Hexagonal Eu2AgCuSb2 from first principles

Eu2AgCuSb2 was derived from Eu2AgCuP2 (P-6m2; itself made from EuAgAs by substitution) by replacing P by Sb.

We optimised the atoms and lattice with plane-wave PBEsol in VASP, keeping the symmetry. We then ran SCAN (VASP) on the result. For comparison we relaxed it with the machine-learned potential MACE-MPA-0.

Computing times, on virtual CPUs of a shared server
Method | k-points | One run
PBEsol (VASP) | 11×11×5 | 5.8 min on 16 CPUs
SCAN (VASP) | 11×11×5 | 37 min on 8 CPUs
MACE-MPA-0 | n/a | under 1 s on 1 CPU
One run is the wall time to compute the 6-atom cell from scratch, at fixed geometry with those k-points, plus any analysis of its bands, orbitals and charges, which differs between methods.

The density of states is a broadened average over interpolated bands, and can be 20% or more from the value at the Fermi level itself. The orbitals' densities at the program's own Fermi level add up to more than the PBEsol density of states. Two such values in three are over 10% too low, and some by half. PBEsol: Without U the 4f levels lie too near the Fermi level. SCAN: Without U the 4f levels lie too near the Fermi level. The spins were started parallel, and another order may lie lower.

{"space_group": "P-6m2 (No. 187)", "abc_angstrom": [4.592, 4.592, 7.944], "angles": [90, 90, 120], "sites": [["Sb", "1d", 0.3333, 0.6667, 0.5], ["Sb", "1a", 0, 0, 0], ["Cu", "1b", 0, 0, 0.5], ["Ag", "1c", 0.3333, 0.6667, 0], ["Eu", "2i", 0.6667, 0.3333, 0.2544]]}

At 0 K, MACE-MPA-0 finds a vibration that is very soft or unstable.

Property | PBEsol | MACE-MPA-0 | SCAN
Formation energy (eV/atom) | −0.738 | −0.716 | n/a
Spin moment per atom (μB) | 2.33 | n/a | 2.34
Volume per atom (Å³) | 24.18 | 25.99 | n/a
Bulk modulus (GPa) | n/a | 52 | n/a
Density of states at E_F (states/eV per atom) | 0.80 | n/a | 0.53

It has no band gap in PBEsol, and the states at the Fermi level are mainly Eu f. Local-orbital PBE in the program PySCF disagrees on the density of states at E_F, giving 0.09 states/eV per atom.